Computed properties of HfMn6Ga6 (P6/mmm)

This crystal was built from HfMn6Sn6 (P6/mmm) by replacing Sn by Ga.

The geometry is from PBEsol (VASP, 500 eV cutoff) under symmetry constraints. Single-point runs followed with r2SCAN (VASP). Values from the machine-learned potential PET-OMat-S follow a separate relaxation.

Computing times, on virtual CPUs of a shared server
Method | k-points | One run
PBEsol (VASP) | 8×8×4 | 2.9 min on 16 CPUs
r2SCAN (VASP) | 8×8×4 | 5.7 min on 8 CPUs
PET-OMat-S | n/a | under 1 s on 1 CPU
One run is the wall time to compute the 13-atom cell from scratch, at fixed geometry with those k-points, plus any analysis of its bands, orbitals and charges, which differs between methods.

The density of states is a broadened average over interpolated bands, and can be 20% or more from the value at the Fermi level itself. The formation energy's elemental references include antiferromagnetic fcc Mn. Bulk HfMn6Ga6 was computed with parallel spins. At its relaxed geometry under PBEsol, one antiparallel start ends about 35 meV per magnetic atom higher, and no other order was tried.

Property | Method and value
Formation energy (eV/atom) | PBEsol gives −0.209, PET-OMat-S gives −0.215
Spin moment per atom (μB) | PBEsol gives 0.59, r2SCAN gives 1.08
Volume per atom (Å³) | PBEsol gives 13.42, PET-OMat-S gives 14.19
Bulk modulus (GPa) | PET-OMat-S gives 109
Density of states within 0.4 eV of E_F (states/eV per atom) | PBEsol gives 0.95, r2SCAN gives 0.70

It has no band gap in PBEsol, and the states at the Fermi level are mainly Mn d.

At 0 K, PET-OMat-S finds no imaginary vibration in a supercell of 52 atoms.

The crystal is hexagonal, P6/mmm (No. 191), with a = 4.942 Å, c = 8.251 Å. Its sites are Mn 6i (0, 1/2, 0.245); Ga 2c (1/3, 2/3, 0), 2d (1/3, 2/3, 1/2), 2e (0, 0, 0.335); Hf 1a (0, 0, 0).